Relaxed structures: VPt

Films of VPt with (001) faces were cut to different thicknesses. Each has the bulk's composition, and bare surfaces. The in-plane lattice was held at the bulk's, and all atoms relaxed.

The (001) surface of VPt (Pmma), 4.7 Å film, relaxed in r2SCAN:
4
Lattice="4.3788 0 0 0 2.6801 0 0 0 16.0416" pbc="T T F"
Pt 3.284 1.34 6.604
V 1.095 0 7.202
V 3.284 0 8.84
Pt 1.095 1.34 9.437

The (001) surface of VPt (Pmma), 4.7 Å film, relaxed in PBEsol:
4
Lattice="4.3527 0 0 0 2.6687 0 0 0 16.0416" pbc="T T F"
Pt 3.265 1.334 6.62
V 1.088 0 7.2
V 3.265 0 8.842
Pt 1.088 1.334 9.421

The (001) surface of VPt (Pmma), 9.5 Å film, relaxed in r2SCAN:
8
Lattice="4.3788 0 0 0 2.6801 0 0 0 20.7885" pbc="T T F"
Pt 3.284 1.34 6.54
V 1.095 0 7.211
V 3.284 0 8.803
Pt 1.095 1.34 9.528
Pt 3.284 1.34 11.261
V 1.095 0 11.986
V 3.284 0 13.577
Pt 1.095 1.34 14.248

The (001) surface of VPt (Pmma), 9.5 Å film, relaxed in PBEsol:
8
Lattice="4.3527 0 0 0 2.6687 0 0 0 20.7885" pbc="T T F"
Pt 3.265 1.334 6.589
V 1.088 0 7.215
V 3.265 0 8.823
Pt 1.088 1.334 9.534
Pt 3.265 1.334 11.255
V 1.088 0 11.965
V 3.265 0 13.574
Pt 1.088 1.334 14.2

The (001) surface of VPt (Pmma), 14.2 Å film, relaxed in r2SCAN:
12
Lattice="4.3788 0 0 0 2.6801 0 0 0 25.5354" pbc="T T F"
Pt 3.284 1.34 6.526
V 1.095 0 7.195
V 3.284 0 8.799
Pt 1.095 1.34 9.5
Pt 3.284 1.34 11.227
V 1.095 0 11.969
V 3.284 0 13.566
Pt 1.095 1.34 14.308
Pt 3.284 1.34 16.035
V 1.095 0 16.736
V 3.284 0 18.34
Pt 1.095 1.34 19.009

The (001) surface of VPt (Pmma), 14.2 Å film, relaxed in PBEsol:
12
Lattice="4.3527 0 0 0 2.6687 0 0 0 25.5354" pbc="T T F"
Pt 3.265 1.334 6.583
V 1.088 0 7.221
V 3.265 0 8.829
Pt 1.088 1.334 9.527
Pt 3.265 1.334 11.238
V 1.088 0 11.971
V 3.265 0 13.565
Pt 1.088 1.334 14.297
Pt 3.265 1.334 16.009
V 1.088 0 16.706
V 3.265 0 18.315
Pt 1.088 1.334 18.952

The (001) surface of VPt (Pmma), 19.0 Å film, relaxed in r2SCAN:
16
Lattice="4.3788 0 0 0 2.6801 0 0 0 30.2823" pbc="T T F"
Pt 3.284 1.34 6.511
V 1.095 0 7.182
V 3.284 0 8.786
Pt 1.095 1.34 9.487
Pt 3.284 1.34 11.214
V 1.095 0 11.952
V 3.284 0 13.563
Pt 1.095 1.34 14.283
Pt 3.284 1.34 15.999
V 1.095 0 16.719
V 3.284 0 18.331
Pt 1.095 1.34 19.069
Pt 3.284 1.34 20.795
V 1.095 0 21.496
V 3.284 0 23.1
Pt 1.095 1.34 23.771

The (001) surface of VPt (Pmma), 19.0 Å film, relaxed in PBEsol:
16
Lattice="4.3527 0 0 0 2.6687 0 0 0 30.2823" pbc="T T F"
Pt 3.265 1.334 6.585
V 1.088 0 7.22
V 3.265 0 8.832
Pt 1.088 1.334 9.527
Pt 3.265 1.334 11.239
V 1.088 0 11.97
V 3.265 0 13.574
Pt 1.088 1.334 14.29
Pt 3.265 1.334 15.992
V 1.088 0 16.708
V 3.265 0 18.312
Pt 1.088 1.334 19.043
Pt 3.265 1.334 20.755
V 1.088 0 21.45
V 3.265 0 23.062
Pt 1.088 1.334 23.697
